Crystal record: V5Co (P4/mmm)

V5Co was built from Ti5Ru (P4/mmm) by replacing Ru by Co, then replacing Ti by V.

How was it computed?
r2SCAN: meta-GGA DFT, gave the structure
HSE06: hybrid DFT, relaxed for itself
PBEsol: plane-wave DFT, relaxed for itself
PET-OMat-S: machine-learned potential, relaxed for itself

Computing times, on virtual CPUs of a shared AMD EPYC server
Method | k-points | One run
r2SCAN | 12×12×3 | 35 s on 1 CPU
PBEsol | 12×12×3 | 24 s on 1 CPU
r2SCAN+rVV10 | 12×12×3 | 23 s on 1 CPU
HSE06 | 10×10×3 | 80 s on 2 CPUs
PET-OMat-S | n/a | under 1 s on 1 CPU
One run is the wall time to compute the 6-atom cell from scratch, at fixed geometry with those k-points, plus any analysis of its bands, orbitals and charges, which differs between methods.

The cell's proportions changed by 22% as it relaxed. The properties listed below are for a state with no moment on Co. HSE06 tends to make a metal's bands too wide and its moments too large, so a GGA is often nearer to measurement. The density of states is a broadened average over interpolated bands, and can be 20% or more from the value at the Fermi level itself.

Where are the atoms?
The crystal is tetragonal (P4/mmm). Its primitive cell in extended XYZ format, in Å:
6
Lattice="2.9387 0 0 0 2.9387 0 0 0 8.774" pbc="T T T"
V 0 0 0
V 0 0 2.966
V 0 0 5.808
V 1.469 1.469 1.494
V 1.469 1.469 7.28
Co 1.469 1.469 4.387

What does the calculation predict?
Property | r2SCAN | HSE06 | PBEsol | PET-OMat-S
Formation energy (eV/atom) | −0.048 | 0.021 | −0.090 | −0.071
Volume per atom (Å³) | 12.63 | 12.42 | 12.38 | 12.88
Bulk modulus (GPa) | n/a | n/a | 214 | 181
Density of states at E_F (states/eV per atom) | 1.05 | 0.71 | 1.07 | n/a
Shear modulus (GPa) | n/a | n/a | 54 | 42
Debye temperature from elasticity (K) | n/a | n/a | 405 | 357
Highest phonon at Γ (cm⁻¹) | 314 | n/a | 311 | 291

It has no band gap in r2SCAN, and the states at the Fermi level are mainly V d. It has none in HSE06 either.

What is known of its stability?
At 0 K, r2SCAN finds no imaginary vibration at the zone centre.